Relaxed structures: GaAlP2

Hydrostatic pressure was applied to GaAlP2. The atoms and the lattice relaxed at each pressure.

GaAlP2 (P3m1), relaxed in LDA (Quantum ESPRESSO):
{"group": "P3m1", "cell": {"a": 3.813, "c": 6.281}, "sites": [["Al", "1b", "1/3", "2/3", 0.9997], ["Ga", "1c", "2/3", "1/3", 0.5011], ["P", "1b", "1/3", "2/3", 0.3751], ["P", "1c", "2/3", "1/3", 0.8741]]}

GaAlP2 (P3m1), at 5 GPa, relaxed in LDA (Quantum ESPRESSO):
{"group": "P3m1", "cell": {"a": 3.748, "c": 6.182}, "sites": [["Al", "1b", "1/3", "2/3", 0.0001], ["Ga", "1c", "2/3", "1/3", 0.5012], ["P", "1b", "1/3", "2/3", 0.375], ["P", "1c", "2/3", "1/3", 0.8738]]}

GaAlP2 (P3m1), at 10 GPa, relaxed in LDA (Quantum ESPRESSO):
{"group": "P3m1", "cell": {"a": 3.694, "c": 6.103}, "sites": [["Al", "1b", "1/3", "2/3", 0.0004], ["Ga", "1c", "2/3", "1/3", 0.5013], ["P", "1b", "1/3", "2/3", 0.3748], ["P", "1c", "2/3", "1/3", 0.8734]]}

GaAlP2 (P3m1), at 20 GPa, relaxed in LDA (Quantum ESPRESSO):
{"group": "P3m1", "cell": {"a": 3.608, "c": 5.978}, "sites": [["Al", "1b", "1/3", "2/3", 0.001], ["Ga", "1c", "2/3", "1/3", 0.5016], ["P", "1b", "1/3", "2/3", 0.3745], ["P", "1c", "2/3", "1/3", 0.8729]]}
